Computed properties of VMo2Mn (F-43m)

VMo2Mn was modelled from WMo2Cr (F-43m) by replacing Cr by Mn, then replacing W by V.

How was it computed?
The geometry is from r2SCAN (our DFT code, 500 eV cutoff) under symmetry constraints. Values from the hybrid HSE06 (our DFT code) and PBEsol (our DFT code) follow a separate relaxation.

Computing times, on virtual CPUs of a shared AMD EPYC server
Method | k-points | One run
r2SCAN (our DFT code) | 12×12×12 | 31 s on 1 CPU
r2SCAN (VASP) | 12×12×12 | not given
PBEsol (our DFT code) | 12×12×12 | 38 s on 1 CPU
MS2 (VASP) | 12×12×12 | not given
HSE06 (our DFT code) | 11×11×11 | 34 s on 8 CPUs
RPA@PBEsol (VASP) | n/a | not given
One run is the wall time to compute the 4-atom cell from scratch, at fixed geometry with those k-points, plus any analysis of its bands, orbitals and charges, which differs between methods. The RPA's time for a cell covers about twenty starts of its program, on the primitive cell and several k-meshes, which count as one run.

The properties listed below are for a state with no moment on Mn. The formation energy's elemental references include antiferromagnetic fcc Mn.

Where are the atoms?
The crystal is cubic (F-43m). Its primitive cell in extended XYZ format, in Å:
4
Lattice="-2.1329 2.1329 3.0164 2.1329 2.1329 3.0164 0 4.2658 0" pbc="T T T"
Mn 0 2.133 1.508
Mo 0 4.266 3.016
Mo 0 6.399 4.525
V 0 0 0

What does the calculation predict?
Formation energy (eV/atom): r2SCAN gives 0.031, HSE06 gives 0.375, PBEsol gives −0.070
Volume per atom (Å³): r2SCAN gives 13.72, HSE06 gives 13.56, PBEsol gives 13.46
Bulk modulus (GPa): HSE06 gives 265, PBEsol gives 264
Shear modulus (GPa): HSE06 gives 141, PBEsol gives 122
Debye temperature from elasticity (K): HSE06 gives 546, PBEsol gives 509
Highest TO phonon at Γ (cm⁻¹): r2SCAN gives 262, HSE06 gives 278, PBEsol gives 257

It has no band gap in r2SCAN. It has none in HSE06 either.

What is known of its stability?
At 0 K, r2SCAN finds no imaginary vibration at the zone centre. In r2SCAN it is unstable against its elements. The RPA's numerical error is about 5 meV per atom in a crystal with a clear gap and 15 in one without (40 in a magnetic metal), or at times three times that, so it doesn't resolve smaller differences. Its formation energies count from magnetic elements whose own energies can be 0.1 to 0.2 eV per atom off. In RPA@PBEsol (VASP), at the r2SCAN geometry and so with some strain energy, this crystal's formation energy from the elements is −0.069 eV/atom.